Relaxed structures: GaAl4Sb5

In GaAl4Sb5, every Ga atom was replaced by B or In. Each began in the structure of GaAl4Sb5, and the atoms and the lattice relaxed within its symmetry.

GaAl4Sb5 (Cm), relaxed in r2SCAN (our DFT code):
{"group": "Cm", "cell": {"a": 14.466, "b": 4.366, "c": 10.682, "beta": 119.54}, "sites": [["Al", "2a", 0.0005, 0, 0.0008], ["Al", "2a", 0.1999, 0, 0.7989], ["Al", "2a", 0.3001, 0.5, 0.2003], ["Al", "2a", 0.3994, 0, 0.5996], ["Ga", "2a", 0.0999, 0.5, 0.4001], ["Sb", "2a", 0.0006, 0, 0.2513], ["Sb", "2a", 0.0996, 0.5, 0.6489], ["Sb", "2a", 0.2003, 0, 0.0497], ["Sb", "2a", 0.2992, 0.5, 0.4499], ["Sb", "2a", 0.4004, 0, 0.8506]]}

GaAl4Sb5 (Cm), relaxed in AM05 (VASP):
{"group": "Cm", "cell": {"a": 14.468, "b": 4.368, "c": 10.684, "beta": 119.55}, "sites": [["Al", "2a", 0.1005, 0.5, 0.4005], ["Al", "2a", 0.1998, 0, 0.7996], ["Al", "2a", 0.3002, 0.5, 0.2012], ["Al", "2a", 0.4995, 0.5, 0.999], ["Ga", "2a", 0.4002, 0, 0.6001], ["Sb", "2a", 0.0996, 0.5, 0.1494], ["Sb", "2a", 0.2011, 0, 0.5502], ["Sb", "2a", 0.2996, 0.5, 0.9503], ["Sb", "2a", 0.4004, 0, 0.3515], ["Sb", "2a", 0.4991, 0.5, 0.7483]]}

GaAl4Sb5 (Cm), relaxed in OFR2 (VASP):
{"group": "Cm", "cell": {"a": 14.397, "b": 4.346, "c": 10.631, "beta": 119.54}, "sites": [["Al", "2a", 0.1008, 0.5, 0.4007], ["Al", "2a", 0.1999, 0, 0.7997], ["Al", "2a", 0.3001, 0.5, 0.2015], ["Al", "2a", 0.4993, 0.5, 0.9986], ["Ga", "2a", 0.4002, 0, 0.6], ["Sb", "2a", 0.0994, 0.5, 0.1492], ["Sb", "2a", 0.2014, 0, 0.5503], ["Sb", "2a", 0.2996, 0.5, 0.9505], ["Sb", "2a", 0.4005, 0, 0.3518], ["Sb", "2a", 0.499, 0.5, 0.7479]]}

GaAl4Sb5 (Cm), relaxed in r2SCAN+rVV10+SOC (our DFT code):
{"group": "Cm", "cell": {"a": 14.416, "b": 4.351, "c": 10.645, "beta": 119.54}, "sites": [["Al", "2a", 0.0006, 0, 0.001], ["Al", "2a", 0.1998, 0, 0.7988], ["Al", "2a", 0.3001, 0.5, 0.2004], ["Al", "2a", 0.3994, 0, 0.5996], ["Ga", "2a", 0.0999, 0.5, 0.4], ["Sb", "2a", 0.0008, 0, 0.2515], ["Sb", "2a", 0.0996, 0.5, 0.6487], ["Sb", "2a", 0.2004, 0, 0.0496], ["Sb", "2a", 0.299, 0.5, 0.4498], ["Sb", "2a", 0.4004, 0, 0.8506]]}

GaAl4Sb5 (Cm), relaxed in HSE06 (our DFT code):
{"group": "Cm", "cell": {"a": 14.455, "b": 4.359, "c": 10.676, "beta": 119.5}, "sites": [["Al", "2a", 0.1004, 0.5, 0.4003], ["Al", "2a", 0.2, 0, 0.7998], ["Al", "2a", 0.3001, 0.5, 0.2008], ["Al", "2a", 0.4996, 0.5, 0.9994], ["Ga", "2a", 0.4, 0, 0.5999], ["Sb", "2a", 0.0997, 0.5, 0.1496], ["Sb", "2a", 0.2006, 0, 0.5501], ["Sb", "2a", 0.2998, 0.5, 0.9503], ["Sb", "2a", 0.4003, 0, 0.3508], ["Sb", "2a", 0.4996, 0.5, 0.7491]]}

BAl4Sb5 (Cm), relaxed in PBEsol (our DFT code):
{"group": "Cm", "cell": {"a": 13.987, "b": 4.198, "c": 10.377, "beta": 119.02}, "sites": [["Al", "2a", 0.1068, 0.5, 0.4074], ["Al", "2a", 0.1952, 0, 0.7924], ["Al", "2a", 0.3028, 0.5, 0.2161], ["Al", "2a", 0.4929, 0.5, 0.9824], ["B", "2a", 0.4004, 0, 0.5973], ["Sb", "2a", 0.094, 0.5, 0.144], ["Sb", "2a", 0.2236, 0, 0.5558], ["Sb", "2a", 0.2953, 0.5, 0.9559], ["Sb", "2a", 0.4064, 0, 0.3807], ["Sb", "2a", 0.4828, 0.5, 0.7181]]}

BAl4Sb5 (Cm), relaxed in AM05 (VASP):
{"group": "Cm", "cell": {"a": 14.033, "b": 4.212, "c": 10.409, "beta": 119.03}, "sites": [["Al", "2a", 0.1068, 0.5, 0.4074], ["Al", "2a", 0.1951, 0, 0.7924], ["Al", "2a", 0.3028, 0.5, 0.216], ["Al", "2a", 0.4929, 0.5, 0.9826], ["B", "2a", 0.4003, 0, 0.5973], ["Sb", "2a", 0.0941, 0.5, 0.1441], ["Sb", "2a", 0.2235, 0, 0.5557], ["Sb", "2a", 0.2953, 0.5, 0.9557], ["Sb", "2a", 0.4063, 0, 0.3806], ["Sb", "2a", 0.4828, 0.5, 0.7182]]}

BAl4Sb5 (Cm), relaxed in OFR2 (VASP):
{"group": "Cm", "cell": {"a": 13.999, "b": 4.206, "c": 10.381, "beta": 119.07}, "sites": [["Al", "2a", 0.1063, 0.5, 0.4067], ["Al", "2a", 0.1953, 0, 0.7926], ["Al", "2a", 0.3029, 0.5, 0.2155], ["Al", "2a", 0.4933, 0.5, 0.9837], ["B", "2a", 0.4002, 0, 0.5975], ["Sb", "2a", 0.0946, 0.5, 0.1442], ["Sb", "2a", 0.2221, 0, 0.5552], ["Sb", "2a", 0.2955, 0.5, 0.9554], ["Sb", "2a", 0.406, 0, 0.3792], ["Sb", "2a", 0.4836, 0.5, 0.72]]}

BAl4Sb5 (Cm), relaxed in r2SCAN+rVV10+SOC (our DFT code):
{"group": "Cm", "cell": {"a": 14.003, "b": 4.206, "c": 10.385, "beta": 119.05}, "sites": [["Al", "2a", 0.1066, 0.5, 0.407], ["Al", "2a", 0.1955, 0, 0.7928], ["Al", "2a", 0.3027, 0.5, 0.2154], ["Al", "2a", 0.4932, 0.5, 0.9835], ["B", "2a", 0.4, 0, 0.5969], ["Sb", "2a", 0.0944, 0.5, 0.1442], ["Sb", "2a", 0.2225, 0, 0.5555], ["Sb", "2a", 0.2955, 0.5, 0.9555], ["Sb", "2a", 0.406, 0, 0.3793], ["Sb", "2a", 0.4836, 0.5, 0.7198]]}

BAl4Sb5 (Cm), relaxed in HSE06 (our DFT code):
{"group": "Cm", "cell": {"a": 14.018, "b": 4.203, "c": 10.399, "beta": 118.99}, "sites": [["Al", "2a", 0.0069, 0, 0.0166], ["Al", "2a", 0.1973, 0, 0.7846], ["Al", "2a", 0.3046, 0.5, 0.2073], ["Al", "2a", 0.3933, 0, 0.5929], ["B", "2a", 0.1, 0.5, 0.4032], ["Sb", "2a", 0.0168, 0, 0.2808], ["Sb", "2a", 0.094, 0.5, 0.62], ["Sb", "2a", 0.2045, 0, 0.0444], ["Sb", "2a", 0.277, 0.5, 0.4444], ["Sb", "2a", 0.4055, 0, 0.8557]]}

InAl4Sb5 (Cm), relaxed in AM05 (VASP):
{"group": "Cm", "cell": {"a": 14.644, "b": 4.422, "c": 10.817, "beta": 119.51}, "sites": [["Al", "2a", 0.0026, 0, 0.007], ["Al", "2a", 0.0975, 0.5, 0.3979], ["Al", "2a", 0.2026, 0, 0.8023], ["Al", "2a", 0.2982, 0.5, 0.1935], ["In", "2a", 0.3992, 0, 0.5994], ["Sb", "2a", 0.0084, 0, 0.7643], ["Sb", "2a", 0.1018, 0.5, 0.1529], ["Sb", "2a", 0.1908, 0, 0.5475], ["Sb", "2a", 0.3018, 0.5, 0.9478], ["Sb", "2a", 0.3971, 0, 0.3374]]}

InAl4Sb5 (Cm), relaxed in OFR2 (VASP):
{"group": "Cm", "cell": {"a": 14.581, "b": 4.4, "c": 10.77, "beta": 119.51}, "sites": [["Al", "2a", 0.0025, 0, 0.0071], ["Al", "2a", 0.0978, 0.5, 0.3978], ["Al", "2a", 0.2023, 0, 0.8023], ["Al", "2a", 0.2981, 0.5, 0.1934], ["In", "2a", 0.3991, 0, 0.5993], ["Sb", "2a", 0.0083, 0, 0.7646], ["Sb", "2a", 0.1019, 0.5, 0.1529], ["Sb", "2a", 0.1909, 0, 0.5477], ["Sb", "2a", 0.3017, 0.5, 0.9477], ["Sb", "2a", 0.3973, 0, 0.3374]]}

InAl4Sb5 (Cm), relaxed in r2SCAN+rVV10+SOC (our DFT code):
{"group": "Cm", "cell": {"a": 14.593, "b": 4.404, "c": 10.782, "beta": 119.49}, "sites": [["Al", "2a", 0.2019, 0, 0.8068], ["Al", "2a", 0.2973, 0.5, 0.1977], ["Al", "2a", 0.4025, 0, 0.602], ["Al", "2a", 0.4973, 0.5, 0.9928], ["In", "2a", 0.101, 0.5, 0.4009], ["Sb", "2a", 0.1029, 0.5, 0.6632], ["Sb", "2a", 0.1981, 0, 0.0523], ["Sb", "2a", 0.3096, 0.5, 0.4525], ["Sb", "2a", 0.3981, 0, 0.8468], ["Sb", "2a", 0.4913, 0.5, 0.235]]}

InAl4Sb5 (Cm), relaxed in HSE06 (our DFT code):
{"group": "Cm", "cell": {"a": 14.63, "b": 4.412, "c": 10.81, "beta": 119.45}, "sites": [["Al", "2a", 0.0027, 0, 0.0071], ["Al", "2a", 0.0974, 0.5, 0.3978], ["Al", "2a", 0.2026, 0, 0.8023], ["Al", "2a", 0.2981, 0.5, 0.1932], ["In", "2a", 0.3991, 0, 0.5993], ["Sb", "2a", 0.0087, 0, 0.7649], ["Sb", "2a", 0.1019, 0.5, 0.1531], ["Sb", "2a", 0.1905, 0, 0.5475], ["Sb", "2a", 0.3019, 0.5, 0.9478], ["Sb", "2a", 0.3971, 0, 0.337]]}

InAl4Sb5 (Cm), held on the lattice of GaAl4Sb5, relaxed in r2SCAN (our DFT code):
{"group": "Cm", "cell": {"a": 14.466, "b": 4.366, "c": 10.683, "beta": 119.54}, "sites": [["Al", "2a", 0.0028, 0, 0.0076], ["Al", "2a", 0.0975, 0.5, 0.398], ["Al", "2a", 0.2028, 0, 0.8025], ["Al", "2a", 0.2979, 0.5, 0.193], ["In", "2a", 0.3989, 0, 0.5989], ["Sb", "2a", 0.009, 0, 0.7654], ["Sb", "2a", 0.102, 0.5, 0.1534], ["Sb", "2a", 0.1901, 0, 0.5474], ["Sb", "2a", 0.302, 0.5, 0.9476], ["Sb", "2a", 0.397, 0, 0.3364]]}

InAl4Sb5 (Cm), held on the lattice of GaAl4Sb5, relaxed in PBEsol (our DFT code):
{"group": "Cm", "cell": {"a": 14.417, "b": 4.353, "c": 10.646, "beta": 119.56}, "sites": [["Al", "2a", 0.0028, 0, 0.0077], ["Al", "2a", 0.0977, 0.5, 0.3981], ["Al", "2a", 0.2028, 0, 0.8025], ["Al", "2a", 0.2979, 0.5, 0.193], ["In", "2a", 0.3989, 0, 0.5988], ["Sb", "2a", 0.0087, 0, 0.7651], ["Sb", "2a", 0.102, 0.5, 0.1533], ["Sb", "2a", 0.1904, 0, 0.5475], ["Sb", "2a", 0.3019, 0.5, 0.9475], ["Sb", "2a", 0.397, 0, 0.3366]]}

InAl4Sb5 (Cm), held on the lattice of GaAl4Sb5, relaxed in AM05 (VASP):
{"group": "Cm", "cell": {"a": 14.468, "b": 4.368, "c": 10.684, "beta": 119.55}, "sites": [["Al", "2a", 0.0027, 0, 0.0074], ["Al", "2a", 0.0976, 0.5, 0.3981], ["Al", "2a", 0.2026, 0, 0.8024], ["Al", "2a", 0.298, 0.5, 0.1932], ["In", "2a", 0.399, 0, 0.599], ["Sb", "2a", 0.0085, 0, 0.7646], ["Sb", "2a", 0.102, 0.5, 0.1532], ["Sb", "2a", 0.1907, 0, 0.5475], ["Sb", "2a", 0.3019, 0.5, 0.9476], ["Sb", "2a", 0.3971, 0, 0.3371]]}

InAl4Sb5 (Cm), held on the lattice of GaAl4Sb5, relaxed in OFR2 (VASP):
{"group": "Cm", "cell": {"a": 14.397, "b": 4.346, "c": 10.631, "beta": 119.54}, "sites": [["Al", "2a", 0.202, 0, 0.807], ["Al", "2a", 0.2976, 0.5, 0.1978], ["Al", "2a", 0.4021, 0, 0.6014], ["Al", "2a", 0.4973, 0.5, 0.9925], ["In", "2a", 0.101, 0.5, 0.4014], ["Sb", "2a", 0.1029, 0.5, 0.6632], ["Sb", "2a", 0.1983, 0, 0.0527], ["Sb", "2a", 0.3092, 0.5, 0.4523], ["Sb", "2a", 0.398, 0, 0.8465], ["Sb", "2a", 0.4916, 0.5, 0.2353]]}

InAl4Sb5 (Cm), held on the lattice of GaAl4Sb5, relaxed in r2SCAN+rVV10+SOC (our DFT code):
{"group": "Cm", "cell": {"a": 14.416, "b": 4.351, "c": 10.645, "beta": 119.54}, "sites": [["Al", "2a", 0.0028, 0, 0.0076], ["Al", "2a", 0.0976, 0.5, 0.3981], ["Al", "2a", 0.2028, 0, 0.8025], ["Al", "2a", 0.2979, 0.5, 0.193], ["In", "2a", 0.3988, 0, 0.5987], ["Sb", "2a", 0.0089, 0, 0.7653], ["Sb", "2a", 0.1021, 0.5, 0.1534], ["Sb", "2a", 0.1902, 0, 0.5475], ["Sb", "2a", 0.302, 0.5, 0.9475], ["Sb", "2a", 0.397, 0, 0.3365]]}

InAl4Sb5 (Cm), held on the lattice of GaAl4Sb5, relaxed in HSE06 (our DFT code):
{"group": "Cm", "cell": {"a": 14.455, "b": 4.359, "c": 10.676, "beta": 119.5}, "sites": [["Al", "2a", 0.0028, 0, 0.0075], ["Al", "2a", 0.0975, 0.5, 0.3979], ["Al", "2a", 0.2027, 0, 0.8024], ["Al", "2a", 0.2979, 0.5, 0.1929], ["In", "2a", 0.3989, 0, 0.5989], ["Sb", "2a", 0.0089, 0, 0.7653], ["Sb", "2a", 0.102, 0.5, 0.1533], ["Sb", "2a", 0.1903, 0, 0.5475], ["Sb", "2a", 0.302, 0.5, 0.9476], ["Sb", "2a", 0.397, 0, 0.3366]]}
